Relaxed structures: YTlSSe

In YTlSSe, one Se atom in 8 was replaced by P or Te. All runs used one cell of 32 atoms, in which the atoms and the lattice relaxed.

YTlSSe (P63mc), relaxed in r2SCAN:
{"group": "P6_3mc", "cell": {"a": 4.085, "c": 15.318}, "sites": [["S", "2b", "1/3", "2/3", 0.6515], ["Se", "2b", "1/3", "2/3", 0.3522], ["Tl", "2b", "1/3", "2/3", 0.9985], ["Y", "2a", 0, 0, 0.244]]}

P substituting for Se in YTlSSe (P63mc), 1 in 8, spin-polarized, relaxed in r2SCAN:
{"group": "P3m1", "cell": {"a": 8.176, "c": 15.188}, "sites": [["P", "1a", 0, 0, 0.3519], ["S", "1a", 0, 0, 0.6532], ["S", "1c", "2/3", "1/3", 0.1552], ["S", "3d", 0.1663, 0.3327, 0.1527], ["S", "3d", 0.501, 0.002, 0.6513], ["Se", "1c", "2/3", "1/3", 0.8537], ["Se", "3d", 0.0016, 0.5008, 0.3546], ["Se", "3d", 0.1677, 0.3354, 0.8531], ["Tl", "1a", 0, 0, 0.9977], ["Tl", "1c", "2/3", "1/3", 0.5078], ["Tl", "3d", 0.158, 0.3161, 0.4859], ["Tl", "3d", 0.5007, 0.0013, 0.9995], ["Y", "1b", "1/3", "2/3", 0.2445], ["Y", "1b", "1/3", "2/3", 0.7413], ["Y", "3d", 0.3297, 0.1648, 0.2473], ["Y", "3d", 0.3329, 0.1664, 0.744]]}

P substituting for Se in YTlSSe (P63mc), 1 in 8, spin-polarized, relaxed in PBEsol:
{"group": "P3m1", "cell": {"a": 8.05, "c": 14.915}, "sites": [["P", "1a", 0, 0, 0.353], ["S", "1a", 0, 0, 0.6508], ["S", "1c", "2/3", "1/3", 0.1528], ["S", "3d", 0.1667, 0.3335, 0.1501], ["S", "3d", 0.5009, 0.0018, 0.649], ["Se", "1c", "2/3", "1/3", 0.855], ["Se", "3d", 0.0011, 0.5006, 0.356], ["Se", "3d", 0.1678, 0.3355, 0.8546], ["Tl", "1a", 0, 0, 0.9986], ["Tl", "1c", "2/3", "1/3", 0.5066], ["Tl", "3d", 0.1578, 0.3156, 0.4877], ["Tl", "3d", 0.5009, 0.0019, 0.0012], ["Y", "1b", "1/3", "2/3", 0.2444], ["Y", "1b", "1/3", "2/3", 0.7411], ["Y", "3d", 0.3285, 0.1643, 0.2471], ["Y", "3d", 0.3332, 0.1666, 0.7437]]}

Te substituting for Se in YTlSSe (P63mc), 1 in 8, relaxed in r2SCAN:
{"group": "P3m1", "cell": {"a": 8.202, "c": 15.405}, "sites": [["S", "1a", 0, 0, 0.6518], ["S", "1c", "2/3", "1/3", 0.1479], ["S", "3d", 0.1661, 0.3322, 0.151], ["S", "3d", 0.5002, 0.0004, 0.6548], ["Se", "1c", "2/3", "1/3", 0.8525], ["Se", "3d", 0.1662, 0.3323, 0.8527], ["Se", "3d", 0.5005, 0.001, 0.3486], ["Te", "1a", 0, 0, 0.3662], ["Tl", "1a", 0, 0, 0.9994], ["Tl", "1c", "2/3", "1/3", 0.4908], ["Tl", "3d", 0.0013, 0.5007, 0.996], ["Tl", "3d", 0.177, 0.354, 0.503], ["Y", "1b", "1/3", "2/3", 0.2422], ["Y", "1b", "1/3", "2/3", 0.7462], ["Y", "3d", 0.3327, 0.1664, 0.7446], ["Y", "3d", 0.3386, 0.1693, 0.2405]]}

Te substituting for Se in YTlSSe (P63mc), 1 in 8, relaxed in PBEsol:
{"group": "P3m1", "cell": {"a": 8.078, "c": 15.134}, "sites": [["S", "1a", 0, 0, 0.6493], ["S", "1c", "2/3", "1/3", 0.1458], ["S", "3d", 0.1663, 0.3326, 0.1488], ["S", "3d", 0.5003, 0.0006, 0.6526], ["Se", "1c", "2/3", "1/3", 0.8538], ["Se", "3d", 0.1661, 0.3323, 0.8541], ["Se", "3d", 0.5005, 0.0011, 0.3503], ["Te", "1a", 0, 0, 0.3674], ["Tl", "1a", 0, 0, 0], ["Tl", "1c", "2/3", "1/3", 0.4933], ["Tl", "3d", 0.0014, 0.5007, 0.9972], ["Tl", "3d", 0.1776, 0.3551, 0.5034], ["Y", "1b", "1/3", "2/3", 0.2421], ["Y", "1b", "1/3", "2/3", 0.7458], ["Y", "3d", 0.3325, 0.1662, 0.7443], ["Y", "3d", 0.3384, 0.1692, 0.2402]]}
